Relaxed structures: Hf6ZrTiC2N6

One point defect at a time was put into Hf6ZrTiC2N6: C vacancy (site 1 of 2); C-on-N antisite (site 1 of 6). The perfect cell has 32 atoms. Its lattice was held, and the atoms relaxed.

A neutral C vacancy (site 1 of 2) in Hf6ZrTiC2N6 (Pm), 32-atom cell, relaxed in PBE:
31
Lattice="-3.2221 -5.5808 0 6.4486 -0.0026 -0.0002 -0.0018 3.7216 10.4845" pbc="T T T"
Hf 0 -3.721 1.274
Hf 3.226 -3.684 1.328
Hf 1.651 -0.953 1.332
Hf 4.803 -0.952 1.328
N -0.002 -1.861 2.686
N 3.227 -1.863 2.651
N 1.611 0.932 2.686
N 4.837 0.928 2.681
Hf -1.617 -2.787 3.953
Hf 1.62 -2.8 3.976
Hf -0.011 0.007 3.973
Hf 3.235 -0.003 3.976
N 1.636 -0.945 5.235
N 3.252 1.843 5.24
N 3.2 -3.71 5.261
N 4.813 -0.916 5.261
Ti 3.224 -1.862 6.535
Zr 0.002 -1.873 6.557
Zr 1.622 0.935 6.557
Ti 4.821 0.937 6.576
N -1.645 -2.771 7.824
N 1.645 -2.809 7.794
N -0.03 0.017 7.85
N 3.255 -0.02 7.794
Hf -1.585 -0.903 9.101
Hf 1.585 -0.915 9.118
Hf -0.011 1.824 9.101
Hf 3.231 1.855 9.178
C 0.001 -1.861 10.47
C 1.612 0.93 10.47
C 4.834 0.93 10.474

A neutral C-on-N antisite (site 1 of 6) in Hf6ZrTiC2N6 (Pm), 32-atom cell, relaxed in PBE:
32
Lattice="-3.2221 -5.5808 0 6.4486 -0.0026 -0.0002 -0.0018 3.7216 10.4845" pbc="T T T"
Hf 0.001 -3.721 1.286
Hf 3.225 -3.715 1.3
Hf 1.619 -0.935 1.301
Hf 4.83 -0.936 1.3
N -0.005 -1.859 2.682
C 3.227 -1.863 2.666
N 1.608 0.934 2.682
N 4.838 0.927 2.678
Hf -1.635 -2.777 3.968
Hf 1.634 -2.79 3.985
Hf -0.013 0.007 3.983
Hf 3.234 -0.02 3.985
N 1.632 -0.942 5.248
N 4.816 -0.913 5.273
N 3.252 1.843 5.261
N 6.421 1.867 5.273
Zr 0 -1.858 6.547
Ti 3.228 -1.863 6.524
Zr 1.609 0.929 6.547
Ti 4.848 0.921 6.53
N -1.638 -2.775 7.821
N 1.64 -2.809 7.794
N -0.029 0.017 7.823
N 3.253 -0.016 7.794
Hf -1.621 -0.924 9.14
Hf -0.01 1.866 9.14
Hf 1.62 -0.935 9.162
Hf 3.232 1.854 9.164
C 0.002 -1.857 10.464
C 3.221 -1.86 10.462
C -1.611 0.93 10.469
C 1.609 0.926 10.464
